Relaxed structures: WSe2

One point defect at a time was put into strained WSe2: Se vacancy; W vacancy; W interstitial. The perfect cell has 24 atoms. Its lattice was held, and the atoms relaxed.

WSe2 (P63/mmc), under -3% of biaxial strain in the (0001) plane, relaxed in PBE+D3(BJ) (VASP):
{"group": "P6_3/mmc", "cell": {"a": 3.182, "c": 12.944}, "sites": [["Se", "4f", "1/3", "2/3", 0.1168], ["W", "2d", "1/3", "2/3", 0.75]]}

A neutral Se vacancy in WSe2 (P63/mmc), under -3% of biaxial strain in the (0001) plane, 24-atom cell, relaxed in PBE+D3(BJ) (VASP):
{"group": "P3m1", "cell": {"a": 6.365, "c": 12.944}, "sites": [["Se", "1a", 0, 0, 0.6114], ["Se", "1c", "2/3", "1/3", 0.1158], ["Se", "1c", "2/3", "1/3", 0.3823], ["Se", "3d", 0.0002, 0.5001, 0.8834], ["Se", "3d", 0.0057, 0.5028, 0.6208], ["Se", "3d", 0.1661, 0.3322, 0.1158], ["Se", "3d", 0.167, 0.334, 0.3824], ["W", "1a", 0, 0, 0.2496], ["W", "1c", "2/3", "1/3", 0.7521], ["W", "3d", 0.0001, 0.5, 0.2489], ["W", "3d", 0.1579, 0.3158, 0.7505]]}

A neutral W vacancy in WSe2 (P63/mmc), under -3% of biaxial strain in the (0001) plane, 24-atom cell, relaxed in PBE+D3(BJ) (VASP):
{"group": "P-6m2", "cell": {"a": 6.365, "c": 12.944}, "sites": [["Se", "2g", 0, 0, 0.1331], ["Se", "2h", "1/3", "2/3", 0.3672], ["Se", "6n", 0.3188, 0.1594, 0.3705], ["Se", "6n", 0.5001, 0.0002, 0.1334], ["W", "1c", "1/3", "2/3", 0], ["W", "3j", 0.3333, 0.1667, 0], ["W", "3k", 0.0021, 0.501, 0.5]]}

A neutral W interstitial in WSe2 (P63/mmc), under -3% of biaxial strain in the (0001) plane, 24-atom cell, relaxed in PBE+D3(BJ) (VASP):
{"group": "P-3m1", "cell": {"a": 6.365, "c": 12.944}, "sites": [["Se", "2d", "1/3", "2/3", 0.1072], ["Se", "2d", "1/3", "2/3", 0.3876], ["Se", "6i", 0.1658, 0.3317, 0.8828], ["Se", "6i", 0.1752, 0.3503, 0.6188], ["W", "1b", 0, 0, 0.5], ["W", "2c", 0, 0, 0.2502], ["W", "6i", 0.0181, 0.5091, 0.2467]]}
